Relaxed structures: CaCu4Zn4

Films of CaCu4Zn4 were cut with (100) or (101) faces. Each has the bulk's composition, and bare surfaces. Indices refer to the conventional cell of the ordered crystal (I4/m). The in-plane lattice was held at the bulk's, and all atoms relaxed.

CaCu4Zn4 (I4/m), relaxed in PBEsol:
{"group": "I4/m", "cell": {"a": 8.202, "c": 4.268}, "sites": [["Ca", "2a", 0, 0, 0], ["Cu", "8h", 0.0934, 0.3931, 0], ["Zn", "8h", 0.1655, 0.2755, 0.5]]}

The (100) surface of CaCu4Zn4 (I4/m), 8.2 Å film, relaxed in r2SCAN:
18
Lattice="8.2643 0 0 0 4.2814 0 0 0 20.7829" pbc="T T F"
Zn 7.954 2.141 6.924
Zn 6.496 0 7.486
Cu 0.658 0 7.672
Ca 3.28 2.141 7.848
Cu 6.289 2.141 8.887
Cu 0.607 2.141 9.213
Zn 4.989 0 9.544
Zn 1.906 0 9.714
Cu 7.582 0 9.892
Cu 4.814 2.141 10.89
Zn 2.226 2.141 11.069
Zn 7.407 2.141 11.238
Cu 3.525 0 11.57
Cu 6.107 0 11.896
Ca 0.852 0 12.935
Cu 3.474 2.141 13.111
Zn 5.901 2.141 13.297
Zn 4.442 0 13.859

The (100) surface of CaCu4Zn4 (I4/m), 8.2 Å film, relaxed in PBEsol:
18
Lattice="8.2015 0 0 0 4.2676 0 0 0 20.7829" pbc="T T F"
Zn 7.875 2.134 6.924
Zn 6.429 0 7.498
Cu 0.655 0 7.675
Ca 3.268 2.134 7.87
Cu 6.236 2.134 8.9
Cu 0.612 2.134 9.194
Zn 4.931 0 9.554
Zn 1.91 0 9.71
Cu 7.532 0 9.885
Cu 4.77 2.134 10.898
Zn 2.19 2.134 11.072
Zn 7.371 2.134 11.229
Cu 3.489 0 11.589
Cu 6.066 0 11.883
Ca 0.833 0 12.913
Cu 3.445 2.134 13.108
Zn 5.873 2.134 13.285
Zn 4.427 0 13.859

The (101) surface of CaCu4Zn4 (I4/m), 7.6 Å film, relaxed in r2SCAN:
18
Lattice="6.2235 0.003 0 -0.7393 6.1794 0 0 0 19.7628" pbc="T T F"
Cu 2.688 2.005 6.91
Zn 3.621 4.338 6.896
Zn 0.243 1.927 7.227
Cu 4.493 0.421 7.715
Ca 0.586 5.212 7.676
Cu 4.499 2.739 8.426
Zn 1.967 2.493 9.152
Zn 3.386 4.803 9.46
Cu -0.061 1.186 9.651
Cu 3.774 1.045 10.112
Zn -0.413 3.607 10.303
Zn 1.006 5.917 10.611
Cu 4.697 5.674 11.337
Cu 5.443 1.812 12.047
Ca 2.387 3.198 12.087
Zn 3.469 0.303 12.536
Cu 1.024 0.225 12.852
Zn 5.575 4.075 12.866

The (101) surface of CaCu4Zn4 (I4/m), 7.6 Å film, relaxed in PBEsol:
18
Lattice="6.1795 0.0001 0 -0.7369 6.1354 0 0 0 19.7628" pbc="T T F"
Cu 2.688 1.939 6.925
Zn 3.574 4.289 6.891
Zn 0.251 1.914 7.218
Cu 4.484 0.4 7.731
Ca 0.571 5.19 7.706
Cu 4.475 2.715 8.431
Zn 1.946 2.505 9.145
Zn 3.354 4.762 9.462
Cu -0.052 1.168 9.653
Cu 3.737 1.045 10.11
Zn -0.406 3.586 10.301
Zn 1.002 5.843 10.618
Cu 4.653 5.633 11.332
Cu 5.38 1.813 12.032
Ca 2.377 3.158 12.057
Zn 3.434 0.298 12.545
Cu 0.997 0.273 12.838
Zn 5.554 4.059 12.872
